Relaxed structures: Ba5SrTi4O14

Hydrostatic pressure was applied to Ba5SrTi4O14. The atoms and the lattice relaxed at each pressure.

Ba5SrTi4O14 (Amm2), relaxed in PBEsol (VASP):
{"group": "Amm2", "cell": {"a": 5.61, "b": 5.61, "c": 20.991}, "sites": [["Ba", "2a", 0, 0, 0.0002], ["Ba", "2a", 0, 0, 0.1849], ["Ba", "2a", 0, 0, 0.815], ["Ba", "2b", 0.5, 0, 0.3149], ["Ba", "2b", 0.5, 0, 0.4998], ["O", "2a", 0, 0, 0.3127], ["O", "2a", 0, 0, 0.5005], ["O", "2a", 0, 0, 0.6887], ["O", "2b", 0.5, 0, 0.0004], ["O", "2b", 0.5, 0, 0.1885], ["O", "2b", 0.5, 0, 0.8096], ["O", "8f", 0.2504, 0.2494, 0.9049], ["O", "8f", 0.2518, 0.248, 0.5964], ["Sr", "2b", 0.5, 0, 0.6793], ["Ti", "2a", 0, 0, 0.4043], ["Ti", "2a", 0, 0, 0.5966], ["Ti", "2b", 0.5, 0, 0.0962], ["Ti", "2b", 0.5, 0, 0.9031]]}

Ba5SrTi4O14 (Amm2), at 1.5 GPa, relaxed in r2SCAN (VASP):
{"group": "Amm2", "cell": {"a": 5.628, "b": 5.628, "c": 21.083}, "sites": [["Ba", "2a", 0, 0, 0.0002], ["Ba", "2a", 0, 0, 0.1854], ["Ba", "2a", 0, 0, 0.8145], ["Ba", "2b", 0.5, 0, 0.3144], ["Ba", "2b", 0.5, 0, 0.4998], ["O", "2a", 0, 0, 0.3131], ["O", "2a", 0, 0, 0.5006], ["O", "2a", 0, 0, 0.6883], ["O", "2b", 0.5, 0, 0.0004], ["O", "2b", 0.5, 0, 0.1882], ["O", "2b", 0.5, 0, 0.8096], ["O", "8f", 0.2505, 0.2493, 0.9049], ["O", "8f", 0.252, 0.2479, 0.5965], ["Sr", "2b", 0.5, 0, 0.6795], ["Ti", "2a", 0, 0, 0.4044], ["Ti", "2a", 0, 0, 0.5965], ["Ti", "2b", 0.5, 0, 0.0962], ["Ti", "2b", 0.5, 0, 0.9033]]}

Ba5SrTi4O14 (Amm2), at 1.5 GPa, relaxed in PBEsol (VASP):
{"group": "Amm2", "cell": {"a": 5.592, "b": 5.592, "c": 20.905}, "sites": [["Ba", "2a", 0, 0, 0.0002], ["Ba", "2a", 0, 0, 0.1852], ["Ba", "2a", 0, 0, 0.8148], ["Ba", "2b", 0.5, 0, 0.3146], ["Ba", "2b", 0.5, 0, 0.4999], ["O", "2a", 0, 0, 0.3124], ["O", "2a", 0, 0, 0.5006], ["O", "2a", 0, 0, 0.689], ["O", "2b", 0.5, 0, 0.0003], ["O", "2b", 0.5, 0, 0.1889], ["O", "2b", 0.5, 0, 0.8089], ["O", "8f", 0.2504, 0.2494, 0.9048], ["O", "8f", 0.2519, 0.248, 0.5965], ["Sr", "2b", 0.5, 0, 0.6799], ["Ti", "2a", 0, 0, 0.4042], ["Ti", "2a", 0, 0, 0.5967], ["Ti", "2b", 0.5, 0, 0.0963], ["Ti", "2b", 0.5, 0, 0.903]]}

Ba5SrTi4O14 (Amm2), at 3 GPa, relaxed in r2SCAN (VASP):
{"group": "Amm2", "cell": {"a": 5.61, "b": 5.61, "c": 20.999}, "sites": [["Ba", "2a", 0, 0, 0.0002], ["Ba", "2a", 0, 0, 0.1857], ["Ba", "2a", 0, 0, 0.8143], ["Ba", "2b", 0.5, 0, 0.3142], ["Ba", "2b", 0.5, 0, 0.4999], ["O", "2a", 0, 0, 0.3128], ["O", "2a", 0, 0, 0.5006], ["O", "2a", 0, 0, 0.6887], ["O", "2b", 0.5, 0, 0.0002], ["O", "2b", 0.5, 0, 0.1885], ["O", "2b", 0.5, 0, 0.809], ["O", "8f", 0.2505, 0.2493, 0.9048], ["O", "8f", 0.252, 0.2479, 0.5966], ["Sr", "2b", 0.5, 0, 0.6801], ["Ti", "2a", 0, 0, 0.4043], ["Ti", "2a", 0, 0, 0.5966], ["Ti", "2b", 0.5, 0, 0.0963], ["Ti", "2b", 0.5, 0, 0.9032]]}

Ba5SrTi4O14 (Amm2), at 3 GPa, relaxed in PBEsol (VASP):
{"group": "Amm2", "cell": {"a": 5.574, "b": 5.574, "c": 20.827}, "sites": [["Ba", "2a", 0, 0, 0.0002], ["Ba", "2a", 0, 0, 0.1854], ["Ba", "2a", 0, 0, 0.8145], ["Ba", "2b", 0.5, 0, 0.3144], ["Ba", "2b", 0.5, 0, 0.4999], ["O", "2a", 0, 0, 0.3121], ["O", "2a", 0, 0, 0.5004], ["O", "2a", 0, 0, 0.6894], ["O", "2b", 0.5, 0, 0.0005], ["O", "2b", 0.5, 0, 0.1892], ["O", "2b", 0.5, 0, 0.8084], ["O", "8f", 0.2506, 0.2492, 0.9047], ["O", "8f", 0.2518, 0.2479, 0.5966], ["Sr", "2b", 0.5, 0, 0.6803], ["Ti", "2a", 0, 0, 0.4042], ["Ti", "2a", 0, 0, 0.5969], ["Ti", "2b", 0.5, 0, 0.0963], ["Ti", "2b", 0.5, 0, 0.9027]]}

Ba5SrTi4O14 (Amm2), at 4.5 GPa, relaxed in r2SCAN (VASP):
{"group": "Amm2", "cell": {"a": 5.593, "b": 5.593, "c": 20.929}, "sites": [["Ba", "2a", 0, 0, 0.0002], ["Ba", "2a", 0, 0, 0.1859], ["Ba", "2a", 0, 0, 0.8141], ["Ba", "2b", 0.5, 0, 0.314], ["Ba", "2b", 0.5, 0, 0.4999], ["O", "2a", 0, 0, 0.3126], ["O", "2a", 0, 0, 0.5005], ["O", "2a", 0, 0, 0.689], ["O", "2b", 0.5, 0, 0.0003], ["O", "2b", 0.5, 0, 0.1888], ["O", "2b", 0.5, 0, 0.8085], ["O", "8f", 0.2506, 0.2492, 0.9047], ["O", "8f", 0.2519, 0.2478, 0.5966], ["Sr", "2b", 0.5, 0, 0.6805], ["Ti", "2a", 0, 0, 0.4043], ["Ti", "2a", 0, 0, 0.5968], ["Ti", "2b", 0.5, 0, 0.0963], ["Ti", "2b", 0.5, 0, 0.903]]}

Ba5SrTi4O14 (Amm2), at 4.5 GPa, relaxed in PBEsol (VASP):
{"group": "Amm2", "cell": {"a": 5.557, "b": 5.557, "c": 20.754}, "sites": [["Ba", "2a", 0, 0, 0.0002], ["Ba", "2a", 0, 0, 0.1856], ["Ba", "2a", 0, 0, 0.8143], ["Ba", "2b", 0.5, 0, 0.3142], ["Ba", "2b", 0.5, 0, 0.4999], ["O", "2a", 0, 0, 0.3118], ["O", "2a", 0, 0, 0.5004], ["O", "2a", 0, 0, 0.6897], ["O", "2b", 0.5, 0, 0.0003], ["O", "2b", 0.5, 0, 0.1895], ["O", "2b", 0.5, 0, 0.808], ["O", "8f", 0.2505, 0.2493, 0.9047], ["O", "8f", 0.2518, 0.2479, 0.5966], ["Sr", "2b", 0.5, 0, 0.6807], ["Ti", "2a", 0, 0, 0.4041], ["Ti", "2a", 0, 0, 0.597], ["Ti", "2b", 0.5, 0, 0.0964], ["Ti", "2b", 0.5, 0, 0.9027]]}
